Relaxed structures: BSe

In BSe, every Se atom was replaced by S or Te. Each began in the structure of BSe, and the atoms and the lattice relaxed within its symmetry.

BSe (Fmm2), relaxed in HSE06+D3 (VASP):
{"group": "Fmm2", "cell": {"a": 3.219, "b": 14.792, "c": 5.57}, "sites": [["B", "8c", 0, 0.0578, 0], ["Se", "8c", 0, 0.1204, 0.6666]]}

BSe (Fmm2), relaxed in r2SCAN+D3(BJ) (VASP):
{"group": "Fmm2", "cell": {"a": 3.236, "b": 14.502, "c": 5.595}, "sites": [["B", "8c", 0, 0.0589, 0], ["Se", "8c", 0, 0.1234, 0.6666]]}

BSe (Fmm2), relaxed in vdW-DF3-opt1 (Quantum ESPRESSO):
{"group": "Fmm2", "cell": {"a": 3.232, "b": 14.347, "c": 5.587}, "sites": [["B", "8c", 0, 0.0596, 0.0001], ["Se", "8c", 0, 0.1251, 0.6665]]}

BSe (Fmm2), relaxed in r2SCAN+D4 (VASP):
{"group": "Fmm2", "cell": {"a": 3.237, "b": 14.601, "c": 5.599}, "sites": [["B", "8c", 0, 0.0585, 0], ["Se", "8c", 0, 0.1226, 0.6666]]}

BSe (Fmm2), relaxed in vdW-DF-C09 (SIESTA):
{"group": "Fmm2", "cell": {"a": 3.273, "b": 14.401, "c": 5.655}, "sites": [["B", "8c", 0, 0.0601, 0.0001], ["Se", "8c", 0, 0.1267, 0.6665]]}

BS (Fmm2), relaxed in HSE06+D3 (VASP):
{"group": "Fmm2", "cell": {"a": 3.014, "b": 14.159, "c": 5.217}, "sites": [["B", "8c", 0, 0.0609, 0], ["S", "8c", 0, 0.1198, 0.6666]]}

BS (Fmm2), relaxed in LDA (GPAW):
{"group": "Fmm2", "cell": {"a": 2.999, "b": 13.784, "c": 5.189}, "sites": [["B", "8c", 0, 0.0621, 0], ["S", "8c", 0, 0.123, 0.6666]]}

BS (Fmm2), relaxed in vdW-DF3-opt1 (Quantum ESPRESSO):
{"group": "Fmm2", "cell": {"a": 3.037, "b": 13.854, "c": 5.253}, "sites": [["B", "8c", 0, 0.0622, 0], ["S", "8c", 0, 0.1239, 0.6666]]}

BS (Fmm2), relaxed in r2SCAN+D4 (VASP):
{"group": "Fmm2", "cell": {"a": 3.032, "b": 13.986, "c": 5.245}, "sites": [["B", "8c", 0, 0.0616, 0], ["S", "8c", 0, 0.1219, 0.6666]]}

BS (Fmm2), relaxed in vdW-DF-C09 (SIESTA):
{"group": "Fmm2", "cell": {"a": 3.05, "b": 13.715, "c": 5.271}, "sites": [["B", "8c", 0, 0.0636, 0.0001], ["S", "8c", 0, 0.1269, 0.6665]]}

BTe (Fmm2), unstable to distortion according to a learned potential, relaxed in HSE06+D3 (VASP):
{"group": "Fmm2", "cell": {"a": 3.528, "b": 15.469, "c": 6.104}, "sites": [["B", "8c", 0, 0.0553, 0], ["Te", "8c", 0, 0.1224, 0.6666]]}

BTe (Fmm2), unstable to distortion according to a learned potential, relaxed in r2SCAN+D3(BJ) (VASP):
{"group": "Fmm2", "cell": {"a": 3.547, "b": 15.405, "c": 6.13}, "sites": [["B", "8c", 0, 0.0555, 0.0001], ["Te", "8c", 0, 0.1236, 0.6665]]}

BTe (Fmm2), unstable to distortion according to a learned potential, relaxed in LDA (GPAW):
{"group": "Fmm2", "cell": {"a": 3.496, "b": 15.244, "c": 6.042}, "sites": [["B", "8c", 0, 0.0556, 0.0001], ["Te", "8c", 0, 0.1237, 0.6665]]}

BTe (Fmm2), unstable to distortion according to a learned potential, relaxed in vdW-DF3-opt1 (Quantum ESPRESSO):
{"group": "Fmm2", "cell": {"a": 3.555, "b": 15.398, "c": 6.142}, "sites": [["B", "8c", 0, 0.0554, 0.0001], ["Te", "8c", 0, 0.1241, 0.6665]]}

BTe (Fmm2), unstable to distortion according to a learned potential, relaxed in r2SCAN+D4 (VASP):
{"group": "Fmm2", "cell": {"a": 3.549, "b": 15.495, "c": 6.136}, "sites": [["B", "8c", 0, 0.0551, 0], ["Te", "8c", 0, 0.123, 0.6666]]}

BTe (Fmm2), unstable to distortion according to a learned potential, relaxed in vdW-DF-C09 (SIESTA):
{"group": "Fmm2", "cell": {"a": 3.58, "b": 15.305, "c": 6.175}, "sites": [["B", "8c", 0, 0.0566, 0.0002], ["Te", "8c", 0, 0.1263, 0.6664]]}

BS (Fmm2), held on the lattice of BSe, relaxed in HSE06+D3 (VASP):
{"group": "Fmm2", "cell": {"a": 3.219, "b": 14.785, "c": 5.571}, "sites": [["B", "8c", 0, 0.0585, 0], ["S", "8c", 0, 0.1131, 0.6666]]}

BS (Fmm2), held on the lattice of BSe, relaxed in r2SCAN+D3(BJ) (VASP):
{"group": "Fmm2", "cell": {"a": 3.236, "b": 14.5, "c": 5.595}, "sites": [["B", "8c", 0, 0.0596, 0], ["S", "8c", 0, 0.1161, 0.6666]]}

BS (Fmm2), held on the lattice of BSe, relaxed in LDA (GPAW):
{"group": "Fmm2", "cell": {"a": 3.2, "b": 14.345, "c": 5.535}, "sites": [["B", "8c", 0, 0.0598, 0], ["S", "8c", 0, 0.1163, 0.6666]]}

BS (Fmm2), held on the lattice of BSe, relaxed in vdW-DF3-opt1 (Quantum ESPRESSO):
{"group": "Fmm2", "cell": {"a": 3.232, "b": 14.347, "c": 5.587}, "sites": [["B", "8c", 0, 0.0603, 0], ["S", "8c", 0, 0.1181, 0.6666]]}

BS (Fmm2), held on the lattice of BSe, relaxed in r2SCAN+D4 (VASP):
{"group": "Fmm2", "cell": {"a": 3.237, "b": 14.602, "c": 5.599}, "sites": [["B", "8c", 0, 0.0591, 0], ["S", "8c", 0, 0.1152, 0.6666]]}

BS (Fmm2), held on the lattice of BSe, relaxed in vdW-DF-C09 (SIESTA):
{"group": "Fmm2", "cell": {"a": 3.273, "b": 14.401, "c": 5.655}, "sites": [["B", "8c", 0, 0.061, 0], ["S", "8c", 0, 0.1191, 0.6666]]}
